Orthorhombic KAlRu2O6 from first principles

KAlRu2O6 was modelled from NaLaRu2O6 (Imm2; itself made from SrRuO3 by substitution) by replacing Na by K, then replacing La by Al.

Structure relaxed by r2SCAN in the program VASP. Relaxed separately: PBEsol (GPAW), the machine-learned potential SevenNet-l3i5 and LDA (VASP).

Computing times, on virtual CPUs of a shared Intel Xeon server
Method | k-points | One run
r2SCAN (VASP) | 8×8×8 | not given
PBEsol (GPAW) | 8×8×8 | 2.1 min on 8 CPUs
LDA (VASP) | 8×8×8 | not given
LAK (VASP) | 8×8×8 | not given
HSE06 (VASP) | 4×4×4 | not given
SevenNet-l3i5 | n/a | 1.1 s on 1 CPU
One run is the wall time to compute the 10-atom cell from scratch, at fixed geometry with those k-points, plus any analysis of its bands, orbitals and charges, which differs between methods.

The density of states is a broadened average over interpolated bands, and can be 20% or more from the value at the Fermi level itself.

The crystal is orthorhombic (Imm2). Its primitive cell in extended XYZ format, in Å:
10
Lattice="-2.9004 3.6035 2.5825 2.9004 -3.6035 2.5825 2.9004 3.6035 -2.5825" pbc="T T T"
O 1.707 2.32 -1.516
O 0 0 3.632
O 1.193 1.284 1.067
O 1.193 -1.284 1.067
O 0 3.603 2.187
O 1.707 4.887 -1.516
K 2.9 0 2.471
Ru 2.9 1.784 0.009
Ru 0 1.82 2.592
Al 0 0 0.338

At 0 K, SevenNet-l3i5 finds no imaginary vibration in a supercell of 80 atoms.

Method | Formation energy (eV/atom) | Volume per atom (Å³) | Bulk modulus (GPa) | Density of states at E_F (states/eV per atom)
r2SCAN | −1.594 | 10.80 | n/a | 0.58
PBEsol | −1.446 | 10.64 | n/a | 0.65
SevenNet-l3i5 | −1.365 | 11.33 | 188 | n/a
LDA | −1.791 | 10.38 | n/a | 0.65

It has no band gap in r2SCAN, and the states at the Fermi level are mainly Ru d and O p.